Relaxed structures: MgSe

The crystal structure of MgSe was changed from P63mc to zinc blende or R3m. The composition was held, and the atoms and the lattice relaxed within each structure's symmetry.

MgSe (F-43m), relaxed in PBE (VASP):
{"group": "F-43m", "cell": {"a": 5.992}, "sites": [["Mg", "4a", 0, 0, 0], ["Se", "4c", 0.25, 0.25, 0.25]]}

MgSe (R3m), relaxed in PBE (VASP):
{"group": "R3m", "cell": {"a": 4.244, "c": 51.726}, "sites": [["Mg", "3a", 0, 0, 0.2667], ["Mg", "3a", 0, 0, 0.4667], ["Mg", "3a", 0, 0, 0.7332], ["Mg", "3a", 0, 0, 0.8665], ["Mg", "3a", 0, 0, 0.9998], ["Se", "3a", 0, 0, 0.05], ["Se", "3a", 0, 0, 0.3168], ["Se", "3a", 0, 0, 0.5168], ["Se", "3a", 0, 0, 0.7835], ["Se", "3a", 0, 0, 0.9167]]}

MgSe (R3m), relaxed in r2SCAN+D4 (our DFT code):
{"group": "R3m", "cell": {"a": 4.198, "c": 51.181}, "sites": [["Mg", "3a", 0, 0, 0.0002], ["Mg", "3a", 0, 0, 0.1335], ["Mg", "3a", 0, 0, 0.2668], ["Mg", "3a", 0, 0, 0.5333], ["Mg", "3a", 0, 0, 0.7333], ["Se", "3a", 0, 0, 0.0833], ["Se", "3a", 0, 0, 0.2166], ["Se", "3a", 0, 0, 0.4832], ["Se", "3a", 0, 0, 0.6832], ["Se", "3a", 0, 0, 0.95]]}
